Relaxed structures: CaYSeS

Films of CaYSeS with (11-20) faces were cut to different thicknesses. Each has the bulk's composition, and bare surfaces. The in-plane lattice was held at the bulk's, and all atoms relaxed.

CaYSeS (R3m), relaxed in r2SCAN+rVV10:
{"group": "R3m", "cell": {"a": 3.995, "c": 19.963}, "sites": [["Ca", "3a", 0, 0, 0.9996], ["S", "3a", 0, 0, 0.7465], ["Se", "3a", 0, 0, 0.244], ["Y", "3a", 0, 0, 0.4912]]}

The (11-20) surface of CaYSeS (R3m), 4.0 Å film, relaxed in r2SCAN:
8
Lattice="7.0698 -0.0028 0 -2.2727 6.5645 0 0 0 14.9804" pbc="T T F"
Se 1.346 1.599 6.254
S 3.629 5.012 6.536
Ca -1.077 3.381 6.707
Y 1.38 6.537 6.896
Y 2.516 3.255 8.085
Ca 0.059 0.098 8.273
S 4.765 1.73 8.445
Se 0.21 4.882 8.726

The (11-20) surface of CaYSeS (R3m), 4.0 Å film, relaxed in PBEsol:
8
Lattice="6.9936 0.0021 0 -2.2436 6.4806 0 0 0 14.9804" pbc="T T F"
Se 1.328 1.575 6.25
S 3.599 4.955 6.527
Ca -1.065 3.337 6.712
Y 1.369 6.458 6.912
Y 2.491 3.218 8.068
Ca 0.057 0.097 8.268
S 4.721 1.715 8.453
Se 0.206 4.816 8.731

The (11-20) surface of CaYSeS (R3m), 4.0 Å film, relaxed in r2SCAN+rVV10:
8
Lattice="7.0428 -0.0025 0 -2.2637 6.5386 0 0 0 14.9804" pbc="T T F"
Se 1.338 1.594 6.263
S 3.617 4.992 6.537
Ca -1.073 3.365 6.688
Y 1.376 6.513 6.882
Y 2.507 3.244 8.098
Ca 0.059 0.096 8.292
S 4.749 1.723 8.443
Se 0.206 4.863 8.717

The (11-20) surface of CaYSeS (R3m), 5.9 Å film, relaxed in r2SCAN:
12
Lattice="7.0698 -0.0028 0 -2.2727 6.5645 0 0 0 16.9608" pbc="T T F"
Se 1.381 1.665 6.353
S 3.61 4.963 6.519
Ca 5.918 3.289 6.559
Y 3.709 0.037 6.689
Ca 0.05 0.048 8.48
S 4.808 1.699 8.48
Y 2.541 3.315 8.48
Se 0.156 4.92 8.48
Y 3.709 0.037 10.272
Ca 5.918 3.289 10.402
S 3.61 4.963 10.442
Se 1.381 1.665 10.608

The (11-20) surface of CaYSeS (R3m), 5.9 Å film, relaxed in PBEsol:
12
Lattice="6.9936 0.0021 0 -2.2436 6.4806 0 0 0 16.9608" pbc="T T F"
Se 1.37 1.644 6.358
S 3.574 4.906 6.523
Ca 5.856 3.259 6.572
Y 3.667 0.034 6.728
Ca 0.049 0.049 8.48
S 4.766 1.684 8.48
Y 2.518 3.275 8.48
Se 0.146 4.846 8.48
Y 3.667 0.034 10.233
Ca 5.856 3.259 10.389
S 3.574 4.906 10.437
Se 1.37 1.644 10.603

The (11-20) surface of CaYSeS (R3m), 5.9 Å film, relaxed in r2SCAN+rVV10:
12
Lattice="7.0428 -0.0025 0 -2.2637 6.5386 0 0 0 16.9608" pbc="T T F"
Se 1.372 1.659 6.356
S 3.599 4.943 6.52
Ca 5.898 3.278 6.553
Y 3.693 0.036 6.679
Ca 0.05 0.048 8.48
S 4.789 1.689 8.48
Y 2.531 3.301 8.48
Se 0.156 4.904 8.48
Y 3.693 0.036 10.282
Ca 5.898 3.278 10.408
S 3.599 4.943 10.441
Se 1.372 1.659 10.605

The (11-20) surface of CaYSeS (R3m), 7.9 Å film, relaxed in r2SCAN:
16
Lattice="7.0698 -0.0028 0 -2.2727 6.5645 0 0 0 18.9412" pbc="T T F"
Se 1.405 1.664 6.304
S 3.591 4.961 6.44
Ca 5.92 3.285 6.599
Y 3.708 0.041 6.784
Ca 0.019 0.023 8.33
Y 2.563 3.333 8.422
S 4.817 1.704 8.527
Se 0.147 4.916 8.505
Se 1.284 1.634 10.436
S 3.681 4.986 10.414
Y 3.7 0.05 10.519
Ca -1.117 3.305 10.611
Y 2.571 3.324 12.157
Ca 7.056 0.002 12.342
S 4.727 1.679 12.501
Se 0.268 4.946 12.638

The (11-20) surface of CaYSeS (R3m), 7.9 Å film, relaxed in PBEsol:
16
Lattice="6.9936 0.0021 0 -2.2436 6.4806 0 0 0 18.9412" pbc="T T F"
Se 1.389 1.646 6.328
S 3.553 4.904 6.464
Ca 5.859 3.254 6.636
Y 3.664 0.042 6.822
Ca 0.019 0.021 8.346
Y 2.54 3.29 8.433
S 4.773 1.683 8.539
Se 0.148 4.853 8.528
Se 1.269 1.612 10.413
S 3.651 4.924 10.402
Y 3.662 0.05 10.508
Ca -1.103 3.261 10.595
Y 2.542 3.283 12.12
Ca 6.981 0.014 12.306
S 4.675 1.663 12.478
Se 0.267 4.886 12.614

The (11-20) surface of CaYSeS (R3m), 7.9 Å film, relaxed in r2SCAN+rVV10:
16
Lattice="7.0428 -0.0025 0 -2.2637 6.5386 0 0 0 18.9412" pbc="T T F"
Se 1.395 1.66 6.309
S 3.58 4.94 6.444
Ca 5.899 3.272 6.596
Y 3.693 0.041 6.781
Ca 0.02 0.024 8.337
Y 2.553 3.319 8.426
S 4.801 1.697 8.53
Se 0.145 4.897 8.51
Se 1.277 1.628 10.431
S 3.669 4.967 10.411
Y 3.684 0.049 10.515
Ca -1.112 3.293 10.604
Y 2.561 3.311 12.16
Ca 7.031 0.003 12.345
S 4.712 1.671 12.497
Se 0.263 4.929 12.633

The (11-20) surface of CaYSeS (R3m), 9.9 Å film, relaxed in r2SCAN:
20
Lattice="7.0698 -0.0028 0 -2.2727 6.5645 0 0 0 20.9215" pbc="T T F"
Se 1.386 1.665 6.338
S 3.607 4.969 6.495
Ca 5.916 3.275 6.567
Y 3.712 0.058 6.737
Ca 0.033 0.028 8.399
Y 2.554 3.325 8.417
S 4.813 1.691 8.491
Se 0.158 4.926 8.455
Y 3.702 0.049 10.461
Se 1.318 1.681 10.461
Ca 5.926 3.274 10.461
S 3.654 4.937 10.461
S 4.813 1.691 12.43
Ca 0.033 0.028 12.523
Y 2.554 3.325 12.505
Se 0.158 4.926 12.466
Y 3.712 0.058 14.184
Ca 5.916 3.275 14.354
S 3.607 4.969 14.427
Se 1.386 1.665 14.584

The (11-20) surface of CaYSeS (R3m), 9.9 Å film, relaxed in PBEsol:
20
Lattice="6.9936 0.0021 0 -2.2436 6.4806 0 0 0 20.9215" pbc="T T F"
Se 1.373 1.646 6.372
S 3.57 4.91 6.523
Ca 5.863 3.253 6.626
Y 3.664 0.046 6.797
Ca 0.029 0.026 8.429
S 4.767 1.673 8.508
Y 2.534 3.287 8.454
Se 0.154 4.861 8.5
Y 3.667 0.055 10.461
Se 1.302 1.659 10.461
Ca 5.857 3.233 10.461
S 3.623 4.882 10.461
S 4.767 1.673 12.414
Se 0.154 4.861 12.421
Ca 0.029 0.026 12.492
Y 2.534 3.287 12.468
Y 3.664 0.046 14.125
Ca 5.863 3.253 14.296
S 3.57 4.91 14.399
Se 1.373 1.646 14.549

The (11-20) surface of CaYSeS (R3m), 9.9 Å film, relaxed in r2SCAN+rVV10:
20
Lattice="7.0428 -0.0025 0 -2.2637 6.5386 0 0 0 20.9215" pbc="T T F"
Se 1.377 1.66 6.348
S 3.595 4.948 6.503
Ca 5.896 3.263 6.563
Y 3.698 0.058 6.734
Ca 0.033 0.028 8.407
Y 2.544 3.312 8.426
S 4.796 1.684 8.494
Se 0.156 4.907 8.46
Y 3.687 0.048 10.461
Se 1.31 1.673 10.461
Ca 5.905 3.263 10.461
S 3.644 4.92 10.461
S 4.796 1.684 12.428
Ca 0.033 0.028 12.514
Y 2.544 3.312 12.495
Se 0.156 4.907 12.461
Y 3.698 0.058 14.188
Ca 5.896 3.263 14.359
S 3.595 4.948 14.419
Se 1.377 1.66 14.574
